Relaxed structures: Mg2CdPAs

In Mg2CdPAs, one Cd atom in 6 was replaced by Al, Cu or In. All runs used one cell of 30 atoms, in which the atoms and the lattice relaxed.

Al substituting for Cd in Mg2CdPAs (P3m1), 1 in 6, relaxed in PBE (VASP):
{"group": "P31m", "cell": {"a": 7.352, "c": 13.568}, "sites": [["Al", "1a", 0, 0, 0.1914], ["As", "3c", 0, 0.3089, 0.1152], ["As", "3c", 0, 0.3321, 0.6059], ["Cd", "1a", 0, 0, 0.6861], ["Cd", "2b", "1/3", "2/3", 0.1849], ["Cd", "2b", "1/3", "2/3", 0.6863], ["Mg", "3c", 0, 0.3345, 0.8215], ["Mg", "3c", 0, 0.3376, 0.3257], ["Mg", "3c", 0, 0.6613, 0.4971], ["Mg", "3c", 0, 0.6728, 0.9918], ["P", "1a", 0, 0, 0.3726], ["P", "1a", 0, 0, 0.8848], ["P", "2b", "1/3", "2/3", 0.3861], ["P", "2b", "1/3", "2/3", 0.8894]]}

Cu substituting for Cd in Mg2CdPAs (P3m1), 1 in 6, relaxed in PBE (VASP):
{"group": "P31m", "cell": {"a": 7.261, "c": 13.696}, "sites": [["As", "3c", 0, 0.2893, 0.1183], ["As", "3c", 0, 0.3382, 0.6079], ["Cd", "1a", 0, 0, 0.6829], ["Cd", "2b", "1/3", "2/3", 0.1761], ["Cd", "2b", "1/3", "2/3", 0.69], ["Cu", "1a", 0, 0, 0.2175], ["Mg", "3c", 0, 0.3264, 0.3191], ["Mg", "3c", 0, 0.3351, 0.8218], ["Mg", "3c", 0, 0.6641, 0.4893], ["Mg", "3c", 0, 0.6729, 0.9946], ["P", "1a", 0, 0, 0.3916], ["P", "1a", 0, 0, 0.8808], ["P", "2b", "1/3", "2/3", 0.3798], ["P", "2b", "1/3", "2/3", 0.8912]]}

In substituting for Cd in Mg2CdPAs (P3m1), 1 in 6, relaxed in PBE (VASP):
{"group": "P31m", "cell": {"a": 7.382, "c": 13.66}, "sites": [["As", "3c", 0, 0.3317, 0.6066], ["As", "3c", 0, 0.3356, 0.1072], ["Cd", "1a", 0, 0, 0.6875], ["Cd", "2b", "1/3", "2/3", 0.1896], ["Cd", "2b", "1/3", "2/3", 0.6863], ["In", "1a", 0, 0, 0.1824], ["Mg", "3c", 0, 0.3333, 0.8224], ["Mg", "3c", 0, 0.3368, 0.3279], ["Mg", "3c", 0, 0.6638, 0.4996], ["Mg", "3c", 0, 0.6668, 0.9916], ["P", "1a", 0, 0, 0.3817], ["P", "1a", 0, 0, 0.8859], ["P", "2b", "1/3", "2/3", 0.3876], ["P", "2b", "1/3", "2/3", 0.8848]]}
